Relaxed structures: YSc5N6

In YSc5N6, one Sc atom in 15 (site 3 of 3) was replaced by Al, Ti or Cd. All runs used one cell of 36 atoms, in which the atoms and the lattice relaxed.

Al substituting for Sc (site 3 of 3) in YSc5N6 (P-3m1), 1 in 15, relaxed in PBEsol (VASP):
{"group": "P-31m", "cell": {"a": 5.537, "c": 15.658}, "sites": [["Al", "1b", 0, 0, 0.5], ["N", "2e", 0, 0, 0.2569], ["N", "4h", "1/3", "2/3", 0.2569], ["N", "6k", 0, 0.3249, 0.4212], ["N", "6k", 0, 0.3333, 0.9072], ["Sc", "2d", "1/3", "2/3", 0.5], ["Sc", "6k", 0, 0.3321, 0.661], ["Sc", "6k", 0, 0.3335, 0.1749], ["Y", "1a", 0, 0, 0], ["Y", "2c", "1/3", "2/3", 0]]}

Ti substituting for Sc (site 3 of 3) in YSc5N6 (P-3m1), 1 in 15, relaxed in PBEsol (VASP):
{"group": "P-31m", "cell": {"a": 5.534, "c": 15.667}, "sites": [["N", "2e", 0, 0, 0.2575], ["N", "4h", "1/3", "2/3", 0.2579], ["N", "6k", 0, 0.3217, 0.4221], ["N", "6k", 0, 0.3333, 0.9067], ["Sc", "2d", "1/3", "2/3", 0.5], ["Sc", "6k", 0, 0.3321, 0.6627], ["Sc", "6k", 0, 0.3333, 0.174], ["Ti", "1b", 0, 0, 0.5], ["Y", "1a", 0, 0, 0], ["Y", "2c", "1/3", "2/3", 0]]}

Cd substituting for Sc (site 3 of 3) in YSc5N6 (P-3m1), 1 in 15, relaxed in PBEsol (VASP):
{"group": "P-31m", "cell": {"a": 5.583, "c": 15.752}, "sites": [["Cd", "1b", 0, 0, 0.5], ["N", "2e", 0, 0, 0.2548], ["N", "4h", "1/3", "2/3", 0.2523], ["N", "6k", 0, 0.3331, 0.9085], ["N", "6k", 0, 0.3545, 0.4137], ["Sc", "2d", "1/3", "2/3", 0.5], ["Sc", "6k", 0, 0.3313, 0.6626], ["Sc", "6k", 0, 0.3347, 0.1739], ["Y", "1a", 0, 0, 0], ["Y", "2c", "1/3", "2/3", 0]]}
